Relaxed structures: ZrTi2N3

One point defect at a time was put into ZrTi2N3: N vacancy (next to 6 Ti); Zr-on-Ti antisite; Zr vacancy. The perfect cell has 24 atoms. Its lattice was held, and the atoms relaxed.

A neutral N vacancy (next to 6 Ti) in ZrTi2N3 (P-3m1), 24-atom cell, relaxed in PBE (Quantum ESPRESSO):
{"group": "P-3m1", "cell": {"a": 6.185, "c": 7.561}, "sites": [["N", "2d", "1/3", "2/3", 0.8158], ["N", "3f", 0, 0.5, 0.5], ["N", "6i", 0.1653, 0.3305, 0.1842], ["Ti", "2d", "1/3", "2/3", 0.3425], ["Ti", "6i", 0.1727, 0.3455, 0.6634], ["Zr", "1a", 0, 0, 0], ["Zr", "3e", 0, 0.5, 0]]}

A neutral Zr vacancy in ZrTi2N3 (P-3m1), 24-atom cell, relaxed in PBE (Quantum ESPRESSO):
{"group": "P-3m1", "cell": {"a": 6.185, "c": 7.561}, "sites": [["N", "1b", 0, 0, 0.5], ["N", "2d", "1/3", "2/3", 0.8193], ["N", "3f", 0, 0.5, 0.5], ["N", "6i", 0.1709, 0.3417, 0.1853], ["Ti", "2d", "1/3", "2/3", 0.3536], ["Ti", "6i", 0.1606, 0.3213, 0.6679], ["Zr", "3e", 0, 0.5, 0]]}
